Relaxed structures: IrSi

Hydrostatic pressure was applied to IrSi. The atoms and the lattice relaxed at each pressure.

IrSi (Pnma), relaxed in PBEsol (CP2K):
{"group": "Pnma", "cell": {"a": 5.542, "b": 3.237, "c": 6.28}, "sites": [["Ir", "4c", 0.003, 0.25, 0.7962], ["Si", "4c", 0.1825, 0.25, 0.4371]]}

IrSi (Pnma), at 2.5 GPa, relaxed in r2SCAN (VASP):
{"group": "Pnma", "cell": {"a": 5.539, "b": 3.227, "c": 6.276}, "sites": [["Ir", "4c", 0.0025, 0.25, 0.795], ["Si", "4c", 0.1816, 0.25, 0.4379]]}

IrSi (Pnma), at 5 GPa, relaxed in r2SCAN (VASP):
{"group": "Pnma", "cell": {"a": 5.529, "b": 3.201, "c": 6.271}, "sites": [["Ir", "4c", 0.0029, 0.25, 0.7953], ["Si", "4c", 0.1815, 0.25, 0.4387]]}

IrSi (Pnma), at 7.5 GPa, relaxed in r2SCAN (VASP):
{"group": "Pnma", "cell": {"a": 5.518, "b": 3.176, "c": 6.269}, "sites": [["Ir", "4c", 0.0032, 0.25, 0.7956], ["Si", "4c", 0.1814, 0.25, 0.4395]]}

IrSi (Pnma), at 10 GPa, relaxed in r2SCAN (VASP):
{"group": "Pnma", "cell": {"a": 5.508, "b": 3.153, "c": 6.266}, "sites": [["Ir", "4c", 0.0035, 0.25, 0.7959], ["Si", "4c", 0.1813, 0.25, 0.4402]]}

IrSi (Pnma), at 10 GPa, relaxed in PBEsol (CP2K):
{"group": "Pnma", "cell": {"a": 5.506, "b": 3.13, "c": 6.27}, "sites": [["Ir", "4c", 0.0041, 0.25, 0.7972], ["Si", "4c", 0.1819, 0.25, 0.4408]]}
